Relaxed structures from a DFT study of K on Si's site in Si (Fd-3m)

They can include metastable forms and reference structures, such as a clean host or a free molecule. Learned potentials proposed many of the starting structures, and made any amorphous part.

A periodic cell (KSi53, atomic moments summing to 0.4 μB), relaxed in HSE06:
54
Lattice="8.1665 -8.1665 0 8.1665 0 8.1665 0 -8.1665 8.1665" pbc="T T T"
K 8.715 -7.338 1.892
Si 4.93 -3.567 2.14
Si 2.479 -1.122 2.251
Si 6.779 -5.42 2.534
Si 8.853 -10.277 3.391
Si 3.391 -4.808 3.433
Si 5.981 -7.445 3.451
Si 7.502 -8.808 4.682
Si 10.172 -6.142 4.677
Si 2.047 -3.423 4.772
Si 4.794 -0.686 4.771
Si 4.669 -6.149 4.88
Si 7.511 -3.308 4.886
Si 6.139 -10.206 6.021
Si 8.868 -13.006 6.078
Si 11.595 -10.23 6.119
Si 8.844 -7.48 6.094
Si 6.094 -4.735 6.143
Si 3.314 -7.536 6.18
Si 7.542 -11.543 7.357
Si 4.8 -8.872 7.433
Si 10.217 -8.852 7.432
Si 12.91 -6.175 7.354
Si 7.478 -6.116 7.448
Si 10.236 -3.441 7.433
Si 1.798 -6.346 7.48
Si 4.758 -3.394 7.537
Si 7.709 -0.436 7.481
Si 6.154 -12.954 8.606
Si 11.447 -13.04 8.704
Si 14.401 -10.084 8.708
Si 3.56 -10.365 8.771
Si 8.846 -10.21 8.8
Si 6.133 -7.502 8.811
Si 11.575 -7.48 8.798
Si 8.862 -4.772 8.812
Si 10.203 -11.604 10.117
Si 12.965 -8.837 10.119
Si 4.727 -6.123 10.099
Si 7.485 -3.365 10.101
Si 7.494 -8.856 10.171
Si 10.219 -6.131 10.171
Si 14.288 -12.927 11.447
Si 11.578 -10.216 11.468
Si 8.858 -7.496 11.535
Si 11.641 -15.665 11.554
Si 8.806 -12.785 11.619
Si 6.174 -10.2 11.599
Si 12.939 -11.575 12.821
Si 7.471 -6.104 12.831
Si 10.239 -8.874 12.862
Si 14.371 -15.669 14.242
Si 11.568 -12.944 14.183
Si 8.904 -10.119 14.349

A periodic cell (KSi53, charge -1), relaxed in HSE06:
54
Lattice="8.1665 -8.1665 0 8.1665 0 8.1665 0 -8.1665 8.1665" pbc="T T T"
K 8.692 -7.294 1.906
Si 4.961 -3.599 2.152
Si 2.452 -1.093 2.189
Si 6.741 -5.377 2.558
Si 8.854 -10.267 3.369
Si 5.98 -7.446 3.438
Si 3.389 -4.805 3.432
Si 7.504 -8.808 4.658
Si 10.174 -6.143 4.659
Si 2.034 -3.419 4.759
Si 4.79 -0.677 4.761
Si 4.664 -6.163 4.872
Si 7.523 -3.3 4.885
Si 6.15 -10.201 6.012
Si 8.904 -13.016 6.094
Si 11.589 -10.228 6.104
Si 8.846 -7.485 6.078
Si 6.098 -4.743 6.126
Si 3.315 -7.509 6.199
Si 7.549 -11.549 7.344
Si 12.916 -6.183 7.341
Si 4.802 -8.874 7.428
Si 10.214 -8.85 7.429
Si 7.483 -6.123 7.44
Si 10.237 -3.44 7.429
Si 1.822 -6.328 7.55
Si 4.758 -3.402 7.517
Si 7.694 -0.449 7.568
Si 6.16 -12.96 8.587
Si 11.47 -13.022 8.687
Si 14.38 -10.11 8.685
Si 3.568 -10.372 8.77
Si 8.843 -10.211 8.798
Si 6.137 -7.506 8.809
Si 11.575 -7.477 8.795
Si 8.863 -4.775 8.808
Si 10.211 -11.6 10.115
Si 12.963 -8.847 10.111
Si 4.736 -6.118 10.098
Si 7.476 -3.373 10.097
Si 7.496 -8.857 10.176
Si 10.216 -6.133 10.174
Si 11.634 -15.667 11.538
Si 14.296 -12.935 11.465
Si 11.573 -10.208 11.48
Si 8.861 -7.5 11.547
Si 8.807 -12.779 11.617
Si 6.17 -10.202 11.6
Si 12.939 -11.575 12.825
Si 10.232 -8.872 12.894
Si 7.478 -6.116 12.861
Si 11.565 -12.952 14.177
Si 14.381 -15.709 14.263
Si 8.871 -10.114 14.378

A periodic cell (KSi53, charge -2, atomic moments summing to 0.4 μB), relaxed in HSE06:
54
Lattice="8.1665 -8.1665 0 8.1665 0 8.1665 0 -8.1665 8.1665" pbc="T T T"
K 8.86 -7.478 1.912
Si 4.76 -3.404 1.954
Si 6.832 -5.465 2.59
Si 2.711 -1.336 2.596
Si 8.833 -10.295 3.431
Si 6.035 -7.502 3.43
Si 3.421 -4.746 3.376
Si 7.49 -8.844 4.706
Si 10.209 -6.123 4.712
Si 4.714 -6.134 4.776
Si 2.033 -3.453 4.779
Si 7.493 -3.347 4.783
Si 4.819 -0.673 4.782
Si 8.903 -13.018 6.13
Si 6.123 -10.21 6.067
Si 11.594 -10.233 6.102
Si 8.848 -7.485 6.095
Si 3.316 -7.431 6.129
Si 6.099 -4.741 6.102
Si 7.522 -11.577 7.39
Si 10.223 -8.861 7.439
Si 4.756 -8.812 7.39
Si 12.94 -6.161 7.385
Si 7.472 -6.111 7.439
Si 10.172 -3.392 7.384
Si 4.763 -3.404 7.51
Si 1.826 -6.342 7.556
Si 7.711 -0.454 7.566
Si 11.475 -13.024 8.675
Si 6.128 -12.939 8.699
Si 3.393 -10.203 8.7
Si 14.388 -10.113 8.67
Si 8.835 -10.214 8.807
Si 6.118 -7.498 8.807
Si 11.576 -7.474 8.803
Si 8.858 -4.756 8.803
Si 10.224 -11.606 10.111
Si 12.974 -8.86 10.106
Si 4.728 -6.108 10.111
Si 7.474 -3.358 10.108
Si 7.47 -8.863 10.178
Si 10.22 -6.113 10.173
Si 14.301 -12.933 11.48
Si 6.097 -10.235 11.545
Si 11.566 -10.198 11.48
Si 8.845 -7.487 11.53
Si 11.666 -15.633 11.607
Si 8.866 -12.836 11.608
Si 12.934 -11.566 12.836
Si 10.217 -8.853 12.883
Si 7.479 -6.116 12.883
Si 11.576 -12.923 14.23
Si 14.382 -15.706 14.299
Si 8.792 -10.115 14.3

A periodic cell (KSi53, charge -3), relaxed in HSE06:
54
Lattice="8.1665 -8.1665 0 8.1665 0 8.1665 0 -8.1665 8.1665" pbc="T T T"
K 8.857 -7.477 1.9
Si 4.754 -3.413 1.873
Si 6.771 -5.389 2.697
Si 2.781 -1.394 2.698
Si 3.437 -4.728 3.342
Si 8.823 -10.276 3.424
Si 6.054 -7.508 3.422
Si 7.48 -8.852 4.716
Si 4.719 -6.126 4.738
Si 10.222 -6.11 4.731
Si 2.039 -3.448 4.74
Si 7.485 -3.357 4.741
Si 4.811 -0.681 4.739
Si 8.921 -13.007 6.116
Si 6.12 -10.216 6.081
Si 11.594 -10.233 6.083
Si 8.848 -7.486 6.097
Si 3.329 -7.412 6.114
Si 6.098 -4.74 6.083
Si 7.519 -11.601 7.387
Si 10.227 -8.869 7.437
Si 4.734 -8.815 7.386
Si 12.96 -6.164 7.374
Si 7.464 -6.106 7.435
Si 10.169 -3.37 7.373
Si 1.838 -6.331 7.547
Si 4.766 -3.4 7.495
Si 7.701 -0.46 7.555
Si 6.139 -12.965 8.712
Si 11.485 -13.015 8.669
Si 3.371 -10.19 8.712
Si 14.382 -10.118 8.667
Si 8.828 -10.223 8.799
Si 6.11 -7.504 8.799
Si 11.58 -7.468 8.792
Si 8.864 -4.751 8.791
Si 10.226 -11.607 10.11
Si 12.976 -8.854 10.104
Si 4.727 -6.107 10.11
Si 7.478 -3.357 10.106
Si 7.457 -8.875 10.178
Si 10.222 -6.109 10.171
Si 14.305 -12.934 11.48
Si 6.066 -10.267 11.512
Si 11.565 -10.193 11.478
Si 8.841 -7.492 11.519
Si 11.647 -15.613 11.605
Si 8.886 -12.854 11.604
Si 12.934 -11.563 12.838
Si 10.214 -8.849 12.884
Si 7.484 -6.12 12.883
Si 11.584 -12.915 14.244
Si 14.369 -15.725 14.28
Si 8.771 -10.126 14.282

A periodic cell (KSi53, charge -1, atomic moments summing to 0.7 μB), relaxed in HSE06:
54
Lattice="8.1665 -8.1665 0 8.1665 0 8.1665 0 -8.1665 8.1665" pbc="T T T"
K 8.845 -7.491 1.851
Si 4.762 -3.408 1.951
Si 6.88 -5.512 2.557
Si 2.658 -1.285 2.561
Si 8.832 -10.305 3.435
Si 6.027 -7.5 3.436
Si 3.409 -4.757 3.356
Si 7.493 -8.841 4.719
Si 10.207 -6.127 4.72
Si 4.7 -6.122 4.777
Si 2.046 -3.465 4.78
Si 7.481 -3.339 4.772
Si 4.822 -0.687 4.772
Si 8.885 -13.008 6.127
Si 6.115 -10.212 6.063
Si 11.584 -10.223 6.102
Si 3.326 -7.455 6.121
Si 8.847 -7.482 6.095
Si 6.112 -4.75 6.097
Si 7.517 -11.57 7.394
Si 10.215 -8.851 7.441
Si 4.764 -8.811 7.401
Si 12.934 -6.157 7.387
Si 7.478 -6.116 7.444
Si 10.172 -3.397 7.396
Si 1.86 -6.314 7.518
Si 4.768 -3.402 7.491
Si 7.67 -0.495 7.512
Si 11.486 -13.006 8.688
Si 6.105 -12.917 8.706
Si 3.419 -10.227 8.709
Si 14.371 -10.123 8.692
Si 8.84 -10.215 8.801
Si 6.124 -7.494 8.809
Si 11.575 -7.474 8.799
Si 8.858 -4.761 8.805
Si 10.226 -11.592 10.115
Si 12.96 -8.852 10.112
Si 4.735 -6.106 10.107
Si 7.479 -3.368 10.108
Si 7.486 -8.854 10.165
Si 10.211 -6.125 10.165
Si 14.299 -12.93 11.478
Si 6.11 -10.221 11.518
Si 11.575 -10.204 11.488
Si 8.84 -7.482 11.532
Si 11.67 -15.629 11.598
Si 8.87 -12.832 11.601
Si 12.937 -11.573 12.839
Si 10.218 -8.853 12.866
Si 7.475 -6.109 12.876
Si 11.575 -12.918 14.23
Si 14.366 -15.688 14.284
Si 8.815 -10.129 14.284

A periodic cell (KSi53, charge +1, atomic moments summing to 0.7 μB), relaxed in HSE06:
54
Lattice="8.1665 -8.1665 0 8.1665 0 8.1665 0 -8.1665 8.1665" pbc="T T T"
Si 4.726 -3.408 2.062
Si 7.135 -5.88 2.287
Si 2.316 -1.075 2.358
Si 8.763 -10.272 3.448
Si 6.074 -7.555 3.424
Si 3.372 -4.789 3.417
Si 10.166 -6.152 4.732
Si 7.462 -8.859 4.777
Si 4.755 -6.135 4.761
Si 2.03 -3.434 4.793
Si 7.478 -3.384 4.76
Si 4.776 -0.68 4.769
Si 8.74 -12.919 6.098
Si 6.077 -10.225 6.115
Si 11.566 -10.207 6.121
Si 3.406 -7.535 6.074
Si 8.825 -7.496 6.121
Si 6.113 -4.753 6.113
Si 2.629 -5.493 6.808
Si 7.437 -0.711 7.433
Si 7.449 -11.549 7.489
Si 4.754 -8.843 7.482
Si 10.198 -8.85 7.46
Si 7.469 -6.119 7.455
Si 12.879 -6.147 7.455
Si 10.161 -3.434 7.451
Si 4.836 -3.32 7.471
Si 6.052 -12.922 8.79
Si 11.657 -12.822 8.815
Si 3.385 -10.251 8.778
Si 8.826 -10.192 8.827
Si 6.127 -7.489 8.824
Si 11.537 -7.492 8.841
Si 8.827 -4.783 8.84
K 9.434 -15.161 8.914
Si 14.325 -10.163 8.865
Si 10.185 -11.563 10.159
Si 12.892 -8.858 10.184
Si 7.466 -8.85 10.192
Si 4.752 -6.134 10.155
Si 10.191 -6.128 10.194
Si 7.461 -3.432 10.184
Si 8.827 -7.488 11.548
Si 11.59 -15.651 11.579
Si 8.835 -12.906 11.565
Si 14.25 -12.942 11.553
Si 6.114 -10.206 11.56
Si 11.541 -10.225 11.554
Si 12.891 -11.587 12.911
Si 10.175 -8.857 12.893
Si 7.448 -6.145 12.891
Si 14.287 -15.65 14.3
Si 11.527 -12.953 14.262
Si 8.83 -10.192 14.292

A periodic cell (KSi53, charge +3), relaxed in DD-RSH-CAM:
54
Lattice="8.1665 -8.1665 0 8.1665 0 8.1665 0 -8.1665 8.1665" pbc="T T T"
Si 4.768 -3.398 2.041
Si 7.206 -5.848 2.371
Si 2.316 -0.96 2.369
Si 8.774 -10.233 3.43
Si 6.103 -7.559 3.43
Si 3.399 -4.769 3.372
Si 4.779 -6.098 4.721
Si 2.071 -3.393 4.726
Si 7.456 -3.4 4.739
Si 4.757 -0.706 4.733
Si 7.486 -8.849 4.81
Si 10.206 -6.125 4.813
Si 8.824 -12.883 6.102
Si 11.553 -10.196 6.115
Si 3.454 -7.5 6.101
Si 8.845 -7.487 6.148
Si 6.136 -4.779 6.115
Si 6.121 -10.21 6.16
Si 2.521 -5.642 7.094
Si 7.019 -1.155 7.099
Si 4.748 -3.418 7.423
Si 7.511 -11.542 7.513
Si 4.79 -8.819 7.513
Si 10.207 -8.847 7.478
Si 12.91 -6.151 7.514
Si 7.487 -6.124 7.479
Si 10.186 -3.425 7.516
K 8.851 -15.643 8.542
Si 6.123 -12.926 8.812
Si 3.408 -10.209 8.812
Si 14.221 -10.281 8.943
Si 8.858 -10.181 8.858
Si 6.152 -7.472 8.857
Si 11.544 -7.499 8.854
Si 8.837 -4.79 8.856
Si 11.618 -12.879 8.964
Si 10.202 -11.509 10.229
Si 12.873 -8.85 10.218
Si 7.492 -8.839 10.2
Si 4.821 -6.13 10.228
Si 10.207 -6.128 10.197
Si 7.483 -3.463 10.218
Si 6.133 -10.195 11.543
Si 8.85 -7.483 11.549
Si 11.586 -15.588 11.602
Si 8.909 -12.907 11.606
Si 14.289 -12.929 11.638
Si 11.573 -10.209 11.639
Si 10.183 -8.808 12.928
Si 7.519 -6.156 12.929
Si 12.929 -11.572 12.981
Si 14.254 -15.632 14.27
Si 11.571 -12.931 14.331
Si 8.88 -10.244 14.272

A periodic cell (KSi53, charge +2, atomic moments summing to 0.4 μB), relaxed in DD-RSH-CAM:
54
Lattice="8.1665 -8.1665 0 8.1665 0 8.1665 0 -8.1665 8.1665" pbc="T T T"
Si 4.759 -3.409 2.078
Si 7.243 -5.906 2.341
Si 2.263 -0.934 2.351
Si 6.105 -7.557 3.447
Si 3.391 -4.78 3.421
Si 8.775 -10.234 3.452
Si 7.477 -8.857 4.821
Si 4.771 -6.119 4.764
Si 10.198 -6.132 4.81
Si 2.052 -3.404 4.77
Si 7.457 -3.403 4.771
Si 4.755 -0.705 4.765
Si 8.786 -12.892 6.09
Si 3.442 -7.534 6.088
Si 6.103 -10.225 6.161
Si 11.566 -10.216 6.152
Si 8.84 -7.492 6.159
Si 6.115 -4.766 6.152
Si 2.616 -5.542 6.902
Si 7.072 -1.099 7.109
Si 7.487 -11.557 7.513
Si 10.207 -8.853 7.489
Si 4.771 -8.841 7.513
Si 7.479 -6.124 7.489
Si 12.91 -6.144 7.517
Si 4.769 -3.396 7.508
Si 10.192 -3.425 7.519
K 9.004 -15.517 8.435
Si 6.114 -12.931 8.84
Si 3.404 -10.219 8.841
Si 11.599 -12.897 8.907
Si 8.846 -10.196 8.857
Si 14.263 -10.238 8.941
Si 6.135 -7.484 8.857
Si 11.546 -7.497 8.864
Si 8.836 -4.787 8.864
Si 10.195 -11.549 10.208
Si 7.481 -8.85 10.204
Si 12.893 -8.844 10.223
Si 4.779 -6.137 10.207
Si 10.21 -6.123 10.211
Si 7.488 -3.443 10.225
Si 8.843 -7.489 11.55
Si 11.581 -15.605 11.608
Si 8.892 -12.913 11.609
Si 14.267 -12.934 11.597
Si 6.132 -10.197 11.572
Si 11.566 -10.23 11.597
Si 10.196 -8.835 12.901
Si 7.492 -6.14 12.901
Si 12.919 -11.58 12.959
Si 14.26 -15.616 14.27
Si 11.567 -12.934 14.327
Si 8.893 -10.237 14.273

A periodic cell (KSi53, charge +1), relaxed in DD-RSH-CAM:
54
Lattice="8.1665 -8.1665 0 8.1665 0 8.1665 0 -8.1665 8.1665" pbc="T T T"
Si 4.739 -3.407 2.063
Si 7.199 -5.937 2.309
Si 2.229 -0.99 2.358
Si 6.091 -7.573 3.445
Si 3.383 -4.787 3.413
Si 8.759 -10.262 3.474
Si 7.461 -8.868 4.806
Si 4.752 -6.116 4.77
Si 10.173 -6.138 4.762
Si 2.065 -3.456 4.814
Si 7.465 -3.388 4.754
Si 4.758 -0.686 4.751
Si 8.75 -12.906 6.097
Si 6.069 -10.233 6.139
Si 11.57 -10.201 6.136
Si 3.428 -7.53 6.068
Si 8.826 -7.492 6.134
Si 6.113 -4.749 6.131
Si 2.754 -5.374 6.672
Si 7.289 -0.854 7.319
Si 7.452 -11.558 7.492
Si 4.744 -8.845 7.489
Si 10.196 -8.848 7.469
Si 7.468 -6.118 7.465
Si 12.888 -6.144 7.486
Si 10.171 -3.424 7.486
Si 4.819 -3.331 7.493
K 9.373 -15.211 8.593
Si 6.079 -12.932 8.823
Si 11.629 -12.847 8.809
Si 3.384 -10.23 8.824
Si 8.828 -10.198 8.833
Si 6.117 -7.485 8.831
Si 14.304 -10.188 8.922
Si 11.537 -7.498 8.854
Si 8.821 -4.78 8.852
Si 10.197 -11.566 10.158
Si 12.888 -8.854 10.213
Si 7.472 -8.842 10.187
Si 4.742 -6.123 10.155
Si 10.194 -6.123 10.197
Si 7.47 -3.437 10.22
Si 8.83 -7.484 11.55
Si 11.572 -15.618 11.573
Si 8.866 -12.912 11.563
Si 14.24 -12.949 11.565
Si 6.121 -10.195 11.554
Si 11.537 -10.235 11.567
Si 12.893 -11.588 12.925
Si 10.193 -8.843 12.893
Si 7.463 -6.128 12.892
Si 14.27 -15.629 14.279
Si 11.537 -12.943 14.294
Si 8.859 -10.202 14.282

A periodic cell (KSi53, atomic moments summing to 0.4 μB), relaxed in DD-RSH-CAM:
54
Lattice="8.1665 -8.1665 0 8.1665 0 8.1665 0 -8.1665 8.1665" pbc="T T T"
K 8.714 -7.337 1.893
Si 4.928 -3.565 2.137
Si 2.478 -1.121 2.25
Si 6.78 -5.421 2.535
Si 8.851 -10.277 3.39
Si 3.391 -4.807 3.433
Si 5.982 -7.447 3.451
Si 7.502 -8.809 4.682
Si 10.172 -6.142 4.678
Si 2.047 -3.423 4.772
Si 4.794 -0.686 4.771
Si 4.67 -6.149 4.879
Si 7.511 -3.308 4.885
Si 6.139 -10.207 6.022
Si 8.87 -13.007 6.079
Si 11.595 -10.23 6.119
Si 8.844 -7.481 6.095
Si 6.093 -4.735 6.144
Si 3.314 -7.534 6.18
Si 7.543 -11.543 7.357
Si 4.8 -8.87 7.432
Si 10.217 -8.852 7.432
Si 12.91 -6.176 7.354
Si 7.478 -6.117 7.447
Si 10.233 -3.44 7.432
Si 1.796 -6.347 7.484
Si 4.758 -3.395 7.537
Si 7.71 -0.435 7.484
Si 6.156 -12.956 8.606
Si 11.447 -13.04 8.703
Si 14.401 -10.084 8.706
Si 3.56 -10.365 8.769
Si 8.847 -10.21 8.801
Si 6.133 -7.502 8.811
Si 11.575 -7.48 8.799
Si 8.862 -4.772 8.812
Si 10.204 -11.604 10.117
Si 12.966 -8.838 10.119
Si 4.728 -6.122 10.098
Si 7.485 -3.366 10.1
Si 7.494 -8.857 10.171
Si 10.219 -6.13 10.171
Si 14.289 -12.928 11.449
Si 11.577 -10.215 11.469
Si 8.858 -7.496 11.535
Si 11.641 -15.664 11.553
Si 8.808 -12.786 11.618
Si 6.173 -10.2 11.599
Si 12.939 -11.575 12.821
Si 7.471 -6.105 12.832
Si 10.239 -8.873 12.863
Si 14.372 -15.671 14.243
Si 11.568 -12.944 14.184
Si 8.902 -10.118 14.349

A periodic cell (KSi53, charge -1), relaxed in DD-RSH-CAM:
54
Lattice="8.1665 -8.1665 0 8.1665 0 8.1665 0 -8.1665 8.1665" pbc="T T T"
K 8.69 -7.287 1.912
Si 4.958 -3.595 2.15
Si 2.447 -1.089 2.181
Si 6.737 -5.373 2.566
Si 8.853 -10.266 3.366
Si 5.983 -7.448 3.439
Si 3.389 -4.807 3.436
Si 7.502 -8.813 4.66
Si 10.179 -6.141 4.663
Si 2.035 -3.416 4.759
Si 4.787 -0.678 4.762
Si 4.668 -6.165 4.873
Si 7.525 -3.303 4.889
Si 6.147 -10.207 6.015
Si 8.912 -13.02 6.094
Si 11.592 -10.232 6.11
Si 8.845 -7.484 6.079
Si 6.095 -4.741 6.13
Si 3.309 -7.504 6.199
Si 7.552 -11.555 7.341
Si 12.923 -6.187 7.337
Si 4.798 -8.87 7.423
Si 10.214 -8.85 7.429
Si 7.481 -6.121 7.439
Si 10.231 -3.435 7.425
Si 4.759 -3.404 7.526
Si 1.806 -6.343 7.555
Si 7.708 -0.433 7.574
Si 6.16 -12.961 8.589
Si 11.462 -13.03 8.676
Si 14.387 -10.102 8.676
Si 3.57 -10.375 8.766
Si 8.845 -10.217 8.799
Si 6.133 -7.503 8.811
Si 11.579 -7.478 8.796
Si 8.861 -4.772 8.809
Si 10.215 -11.609 10.113
Si 12.97 -8.849 10.11
Si 4.73 -6.112 10.095
Si 7.471 -3.368 10.094
Si 7.495 -8.858 10.173
Si 10.216 -6.133 10.173
Si 11.632 -15.667 11.536
Si 14.301 -12.94 11.462
Si 11.569 -10.204 11.474
Si 8.86 -7.501 11.548
Si 8.809 -12.781 11.62
Si 6.172 -10.202 11.605
Si 12.939 -11.574 12.815
Si 10.233 -8.871 12.895
Si 7.48 -6.117 12.865
Si 11.57 -12.948 14.181
Si 14.386 -15.717 14.262
Si 8.866 -10.106 14.377

A periodic cell (KSi53, charge -2, atomic moments summing to 0.4 μB), relaxed in DD-RSH-CAM:
54
Lattice="8.1665 -8.1665 0 8.1665 0 8.1665 0 -8.1665 8.1665" pbc="T T T"
K 8.86 -7.478 1.914
Si 4.76 -3.405 1.955
Si 6.832 -5.465 2.59
Si 2.711 -1.335 2.596
Si 8.831 -10.295 3.431
Si 6.035 -7.503 3.43
Si 3.421 -4.746 3.377
Si 7.49 -8.844 4.706
Si 10.209 -6.123 4.713
Si 4.714 -6.133 4.776
Si 2.034 -3.453 4.779
Si 7.493 -3.348 4.783
Si 4.818 -0.673 4.782
Si 8.903 -13.018 6.13
Si 6.123 -10.21 6.067
Si 11.594 -10.233 6.104
Si 8.848 -7.485 6.095
Si 3.317 -7.431 6.129
Si 6.098 -4.74 6.104
Si 7.522 -11.576 7.39
Si 10.222 -8.861 7.438
Si 4.757 -8.812 7.39
Si 12.94 -6.161 7.384
Si 7.472 -6.111 7.439
Si 10.171 -3.393 7.384
Si 4.763 -3.404 7.512
Si 1.822 -6.346 7.556
Si 7.715 -0.45 7.566
Si 11.473 -13.026 8.674
Si 6.128 -12.94 8.698
Si 3.393 -10.203 8.699
Si 14.39 -10.111 8.669
Si 8.835 -10.214 8.807
Si 6.119 -7.498 8.807
Si 11.576 -7.474 8.803
Si 8.859 -4.756 8.803
Si 10.224 -11.606 10.11
Si 12.974 -8.86 10.105
Si 4.728 -6.108 10.11
Si 7.474 -3.358 10.107
Si 7.47 -8.863 10.178
Si 10.22 -6.113 10.173
Si 14.301 -12.933 11.481
Si 6.097 -10.235 11.546
Si 11.566 -10.198 11.481
Si 8.845 -7.487 11.53
Si 11.666 -15.632 11.607
Si 8.867 -12.837 11.608
Si 12.934 -11.566 12.836
Si 10.217 -8.853 12.882
Si 7.48 -6.117 12.882
Si 11.576 -12.923 14.23
Si 14.382 -15.706 14.299
Si 8.792 -10.115 14.3

A periodic cell (KSi53, charge -3), relaxed in DD-RSH-CAM:
54
Lattice="8.1665 -8.1665 0 8.1665 0 8.1665 0 -8.1665 8.1665" pbc="T T T"
K 8.858 -7.477 1.901
Si 4.754 -3.413 1.875
Si 6.771 -5.389 2.696
Si 2.781 -1.394 2.698
Si 3.436 -4.729 3.344
Si 8.822 -10.275 3.423
Si 6.055 -7.51 3.421
Si 7.48 -8.852 4.716
Si 4.719 -6.126 4.738
Si 10.222 -6.111 4.731
Si 2.039 -3.447 4.74
Si 7.486 -3.357 4.742
Si 4.811 -0.681 4.739
Si 8.921 -13.007 6.116
Si 6.12 -10.215 6.081
Si 11.594 -10.233 6.084
Si 8.848 -7.486 6.098
Si 3.329 -7.413 6.114
Si 6.098 -4.739 6.085
Si 7.519 -11.601 7.387
Si 10.227 -8.869 7.437
Si 4.735 -8.815 7.385
Si 12.959 -6.164 7.373
Si 7.464 -6.106 7.435
Si 10.169 -3.371 7.372
Si 1.835 -6.335 7.547
Si 4.766 -3.4 7.498
Si 7.705 -0.456 7.554
Si 6.139 -12.965 8.71
Si 11.483 -13.016 8.668
Si 3.371 -10.19 8.711
Si 14.384 -10.116 8.666
Si 8.828 -10.222 8.799
Si 6.111 -7.504 8.799
Si 11.579 -7.468 8.792
Si 8.864 -4.752 8.791
Si 10.226 -11.606 10.109
Si 12.976 -8.854 10.102
Si 4.727 -6.107 10.11
Si 7.478 -3.357 10.105
Si 7.458 -8.875 10.178
Si 10.222 -6.109 10.17
Si 14.305 -12.935 11.48
Si 6.067 -10.267 11.513
Si 11.564 -10.192 11.478
Si 8.841 -7.492 11.519
Si 11.646 -15.612 11.605
Si 8.887 -12.855 11.604
Si 12.934 -11.563 12.838
Si 10.213 -8.848 12.883
Si 7.485 -6.12 12.882
Si 11.583 -12.915 14.244
Si 14.368 -15.724 14.28
Si 8.771 -10.126 14.282

A periodic cell (KSi53, charge -1, atomic moments summing to 0.7 μB), relaxed in DD-RSH-CAM:
54
Lattice="8.1665 -8.1665 0 8.1665 0 8.1665 0 -8.1665 8.1665" pbc="T T T"
K 8.845 -7.491 1.853
Si 4.762 -3.408 1.954
Si 6.879 -5.511 2.557
Si 2.659 -1.286 2.56
Si 8.832 -10.304 3.435
Si 6.028 -7.5 3.436
Si 3.409 -4.757 3.358
Si 7.493 -8.84 4.719
Si 10.207 -6.127 4.72
Si 4.701 -6.122 4.777
Si 2.045 -3.464 4.78
Si 7.481 -3.34 4.772
Si 4.822 -0.687 4.771
Si 8.884 -13.007 6.126
Si 6.116 -10.212 6.063
Si 11.584 -10.223 6.103
Si 3.328 -7.455 6.121
Si 8.847 -7.482 6.095
Si 6.111 -4.75 6.098
Si 7.517 -11.569 7.394
Si 10.215 -8.851 7.44
Si 4.765 -8.811 7.401
Si 12.933 -6.156 7.387
Si 7.478 -6.116 7.444
Si 10.172 -3.398 7.395
Si 1.857 -6.317 7.517
Si 4.768 -3.402 7.492
Si 7.672 -0.492 7.51
Si 11.485 -13.008 8.688
Si 6.104 -12.916 8.706
Si 3.42 -10.227 8.709
Si 14.372 -10.121 8.692
Si 8.84 -10.214 8.801
Si 6.124 -7.494 8.809
Si 11.575 -7.473 8.799
Si 8.858 -4.762 8.805
Si 10.225 -11.592 10.114
Si 12.96 -8.851 10.112
Si 4.736 -6.106 10.107
Si 7.479 -3.368 10.108
Si 7.486 -8.855 10.166
Si 10.212 -6.125 10.166
Si 14.299 -12.93 11.479
Si 6.11 -10.221 11.52
Si 11.575 -10.204 11.489
Si 8.84 -7.482 11.531
Si 11.669 -15.628 11.598
Si 8.87 -12.833 11.6
Si 12.937 -11.573 12.839
Si 10.218 -8.852 12.865
Si 7.475 -6.109 12.875
Si 11.575 -12.918 14.229
Si 14.365 -15.686 14.283
Si 8.817 -10.13 14.284

A periodic cell (KSi53, charge +1, atomic moments summing to 0.8 μB), relaxed in DD-RSH-CAM:
54
Lattice="8.1665 -8.1665 0 8.1665 0 8.1665 0 -8.1665 8.1665" pbc="T T T"
Si 4.727 -3.408 2.059
Si 7.135 -5.883 2.287
Si 2.313 -1.074 2.357
Si 8.762 -10.272 3.448
Si 6.073 -7.556 3.425
Si 3.372 -4.788 3.416
Si 10.165 -6.152 4.732
Si 7.462 -8.859 4.777
Si 4.755 -6.133 4.762
Si 2.03 -3.434 4.793
Si 7.478 -3.384 4.759
Si 4.775 -0.679 4.768
Si 8.741 -12.92 6.099
Si 6.077 -10.226 6.116
Si 11.567 -10.206 6.121
Si 3.406 -7.535 6.074
Si 8.825 -7.496 6.121
Si 6.114 -4.753 6.114
Si 2.631 -5.492 6.807
Si 7.44 -0.708 7.436
Si 7.45 -11.549 7.489
Si 4.753 -8.843 7.482
Si 10.198 -8.85 7.459
Si 7.47 -6.119 7.455
Si 12.88 -6.148 7.454
Si 10.16 -3.433 7.451
Si 4.836 -3.32 7.471
Si 6.053 -12.924 8.789
Si 11.657 -12.822 8.816
Si 3.385 -10.251 8.778
Si 8.826 -10.192 8.827
Si 6.127 -7.489 8.825
Si 11.537 -7.492 8.841
Si 8.827 -4.783 8.84
K 9.434 -15.162 8.914
Si 14.325 -10.162 8.864
Si 10.185 -11.563 10.159
Si 12.892 -8.858 10.183
Si 7.466 -8.85 10.192
Si 4.752 -6.134 10.155
Si 10.191 -6.128 10.194
Si 7.461 -3.431 10.184
Si 8.827 -7.488 11.548
Si 11.589 -15.65 11.578
Si 8.836 -12.907 11.564
Si 14.251 -12.941 11.554
Si 6.113 -10.206 11.56
Si 11.541 -10.225 11.555
Si 12.891 -11.587 12.911
Si 10.175 -8.857 12.893
Si 7.448 -6.146 12.891
Si 14.287 -15.651 14.301
Si 11.526 -12.953 14.263
Si 8.829 -10.192 14.292
